Relaxed structures: Ba2LiAg3In4

In Ba2LiAg3In4, a fraction x of the In atoms was replaced by Ge. Every composition used one cell of 10 atoms with 4 of these sites, and the atoms and the lattice relaxed.

Ba2LiAg3In3Ge (P-4m2), unstable to distortion according to a learned potential, relaxed in PBEsol (GPAW):
{"group": "P-4m2", "cell": {"a": 4.749, "c": 11.19}, "sites": [["Ag", "1b", 0.5, 0.5, 0], ["Ag", "2g", 0, 0.5, 0.6259], ["Ba", "2g", 0, 0.5, 0.2586], ["Ge", "1c", 0.5, 0.5, 0.5], ["In", "1d", 0, 0, 0.5], ["In", "2g", 0, 0.5, 0.8741], ["Li", "1a", 0, 0, 0]]}

Ba2LiAg3In2Ge2 (Pmm2), relaxed in PBEsol (GPAW):
{"group": "Pmm2", "cell": {"a": 4.655, "b": 4.688, "c": 11.041}, "sites": [["Ag", "1b", 0, 0.5, 0.6399], ["Ag", "1c", 0.5, 0, 0.3731], ["Ag", "1d", 0.5, 0.5, 0.9877], ["Ba", "1b", 0, 0.5, 0.2526], ["Ba", "1c", 0.5, 0, 0.7544], ["Ge", "1b", 0, 0.5, 0.8774], ["Ge", "1d", 0.5, 0.5, 0.506], ["In", "1a", 0, 0, 0.5043], ["In", "1c", 0.5, 0, 0.1227], ["Li", "1a", 0, 0, 0.9821]]}

Ba2LiAg3InGe3 (P-4m2), relaxed in PBEsol (GPAW):
{"group": "P-4m2", "cell": {"a": 4.588, "c": 10.947}, "sites": [["Ag", "1b", 0.5, 0.5, 0], ["Ag", "2g", 0, 0.5, 0.6401], ["Ba", "2g", 0, 0.5, 0.2389], ["Ge", "1c", 0.5, 0.5, 0.5], ["Ge", "2g", 0, 0.5, 0.8772], ["In", "1d", 0, 0, 0.5], ["Li", "1a", 0, 0, 0]]}

Ba2LiAg3Ge4 (P-4m2), relaxed in PBEsol (GPAW):
{"group": "P-4m2", "cell": {"a": 4.567, "c": 10.7}, "sites": [["Ag", "1b", 0.5, 0.5, 0], ["Ag", "2g", 0, 0.5, 0.6279], ["Ba", "2g", 0, 0.5, 0.2481], ["Ge", "1c", 0.5, 0.5, 0.5], ["Ge", "1d", 0, 0, 0.5], ["Ge", "2g", 0, 0.5, 0.8728], ["Li", "1a", 0, 0, 0]]}
